Relaxed structures: MoN

Biaxial strain was applied to MoN in the (0001) plane. Positive strain is tensile. The atoms and the rest of the lattice relaxed, so that the only stress is the imposed one.

MoN (P63/mmc), -3% biaxial strain in the (0001) plane, relaxed in PBE (Quantum ESPRESSO):
{"group": "P6_3/mmc", "cell": {"a": 2.772, "c": 11.59}, "sites": [["Mo", "2a", 0, 0, 0], ["Mo", "2b", 0, 0, 0.25], ["N", "4f", "1/3", "2/3", 0.1293]]}

MoN (P63/mmc), -1.5% biaxial strain in the (0001) plane, relaxed in PBE (Quantum ESPRESSO):
{"group": "P6_3/mmc", "cell": {"a": 2.815, "c": 11.487}, "sites": [["Mo", "2a", 0, 0, 0], ["Mo", "2b", 0, 0, 0.25], ["N", "4f", "1/3", "2/3", 0.1293]]}

MoN (P63/mmc), +1.5% biaxial strain in the (0001) plane, relaxed in PBE (Quantum ESPRESSO):
{"group": "P6_3/mmc", "cell": {"a": 2.901, "c": 11.299}, "sites": [["Mo", "2a", 0, 0, 0], ["Mo", "2b", 0, 0, 0.25], ["N", "4f", "1/3", "2/3", 0.1291]]}

MoN (P63/mmc), +3% biaxial strain in the (0001) plane, relaxed in PBE (Quantum ESPRESSO):
{"group": "P6_3/mmc", "cell": {"a": 2.944, "c": 11.209}, "sites": [["Mo", "2a", 0, 0, 0], ["Mo", "2b", 0, 0, 0.25], ["N", "4f", "1/3", "2/3", 0.1289]]}

MoN (P63/mmc), +3% biaxial strain in the (0001) plane, other dimensions held, relaxed in PBE (Quantum ESPRESSO):
{"group": "P6_3/mmc", "cell": {"a": 2.944, "c": 11.391}, "sites": [["Mo", "2a", 0, 0, 0], ["Mo", "2b", 0, 0, 0.25], ["N", "4f", "1/3", "2/3", 0.1293]]}
